Relaxed structures: InAlAsSb

In InAlAsSb, one In atom in 7 was replaced by Mg, Sn or Pb. All runs used one cell of 28 atoms, in which the atoms and the lattice relaxed.

Mg substituting for In in InAlAsSb (R3m), 1 in 7, relaxed in PBE (VASP) (doubtful):
{"group": "R3", "cell": {"a": 11.577, "c": 21.444}, "sites": [["Al", "3a", 0, 0, 0.4235], ["Al", "9b", 0.0483, 0.8081, 0.0887], ["Al", "9b", 0.1449, 0.432, 0.4229], ["As", "3a", 0, 0, 0.308], ["As", "9b", 0.0466, 0.8125, 0.9741], ["As", "9b", 0.1411, 0.4279, 0.3075], ["In", "9b", 0.0463, 0.8065, 0.6009], ["In", "9b", 0.1448, 0.4267, 0.9335], ["Mg", "3a", 0, 0, 0.9343], ["Sb", "3a", 0, 0, 0.8019], ["Sb", "9b", 0.0493, 0.8103, 0.467], ["Sb", "9b", 0.1434, 0.4289, 0.7994]]}

Sn substituting for In in InAlAsSb (R3m), 1 in 7, relaxed in PBE (VASP) (doubtful):
{"group": "R3", "cell": {"a": 11.651, "c": 21.547}, "sites": [["Al", "3a", 0, 0, 0.8519], ["Al", "9b", 0.0474, 0.8105, 0.5197], ["Al", "9b", 0.1418, 0.4264, 0.8521], ["As", "3a", 0, 0, 0.7369], ["As", "9b", 0.0484, 0.8081, 0.4043], ["As", "9b", 0.1448, 0.429, 0.7373], ["In", "9b", 0.0492, 0.8118, 0.0277], ["In", "9b", 0.1414, 0.4299, 0.3615], ["Sb", "3a", 0, 0, 0.226], ["Sb", "9b", 0.0466, 0.809, 0.8941], ["Sb", "9b", 0.1425, 0.4282, 0.2279], ["Sn", "3a", 0, 0, 0.3621]]}

Pb substituting for In in InAlAsSb (R3m), 1 in 7, relaxed in PBE (VASP):
{"group": "R3", "cell": {"a": 11.681, "c": 21.56}, "sites": [["Al", "3a", 0, 0, 0.4239], ["Al", "9b", 0.0483, 0.8091, 0.0917], ["Al", "9b", 0.1407, 0.4256, 0.4228], ["As", "3a", 0, 0, 0.3085], ["As", "9b", 0.0503, 0.8021, 0.977], ["As", "9b", 0.1425, 0.4282, 0.308], ["In", "9b", 0.047, 0.8109, 0.5999], ["In", "9b", 0.1429, 0.4314, 0.9326], ["Pb", "3a", 0, 0, 0.9324], ["Sb", "3a", 0, 0, 0.7926], ["Sb", "9b", 0.0479, 0.8101, 0.4665], ["Sb", "9b", 0.1432, 0.4285, 0.799]]}
